Relaxed structures: Ta2Mo2S3Se5

In Ta2Mo2S3Se5, a fraction x of the Mo atoms was replaced by W. Every composition used one cell of 12 atoms with 2 of these sites, and the atoms and the lattice relaxed.

Ta2Mo2S3Se5 (Cm), relaxed in rev-vdW-DF2 (VASP):
{"group": "Cm", "cell": {"a": 25.999, "b": 3.326, "c": 5.77, "beta": 102.34}, "sites": [["Mo", "2a", 0.3767, 0.5, 0.5336], ["Mo", "2a", 0.3768, 0, 0.0412], ["S", "2a", 0.062, 0, 0.7383], ["S", "2a", 0.1871, 0, 0.8587], ["S", "2a", 0.4357, 0.5, 0.2612], ["Se", "2a", 0.0576, 0.5, 0.2313], ["Se", "2a", 0.1913, 0.5, 0.36], ["Se", "2a", 0.31, 0.5, 0.139], ["Se", "2a", 0.3116, 0, 0.6424], ["Se", "2a", 0.4423, 0, 0.767], ["Ta", "2a", 0.1244, 0, 0.475], ["Ta", "2a", 0.1245, 0.5, 0.9524]]}

Ta2MoWS3Se5 (Cm), relaxed in rev-vdW-DF2 (VASP):
{"group": "Cm", "cell": {"a": 26.029, "b": 3.327, "c": 5.77, "beta": 102.27}, "sites": [["Mo", "2a", 0.1233, 0.5, 0.9578], ["S", "2a", 0.0642, 0, 0.7383], ["S", "2a", 0.313, 0.5, 0.1418], ["S", "2a", 0.4379, 0.5, 0.2616], ["Se", "2a", 0.0577, 0.5, 0.233], ["Se", "2a", 0.1884, 0.5, 0.3574], ["Se", "2a", 0.1901, 0, 0.8608], ["Se", "2a", 0.3088, 0, 0.6406], ["Se", "2a", 0.4423, 0, 0.7684], ["Ta", "2a", 0.3755, 0, 0.0477], ["Ta", "2a", 0.3756, 0.5, 0.5252], ["W", "2a", 0.1232, 0, 0.4675]]}

Ta2W2S3Se5 (Cm), relaxed in rev-vdW-DF2 (VASP):
{"group": "Cm", "cell": {"a": 26.068, "b": 3.325, "c": 5.768, "beta": 102.3}, "sites": [["S", "2a", 0.0622, 0, 0.7382], ["S", "2a", 0.187, 0, 0.8583], ["S", "2a", 0.4358, 0.5, 0.2614], ["Se", "2a", 0.0578, 0.5, 0.2314], ["Se", "2a", 0.1911, 0.5, 0.3597], ["Se", "2a", 0.3098, 0.5, 0.1389], ["Se", "2a", 0.3114, 0, 0.6424], ["Se", "2a", 0.4425, 0, 0.7675], ["Ta", "2a", 0.1245, 0, 0.4747], ["Ta", "2a", 0.1245, 0.5, 0.9524], ["W", "2a", 0.3767, 0.5, 0.5337], ["W", "2a", 0.3768, 0, 0.0414]]}
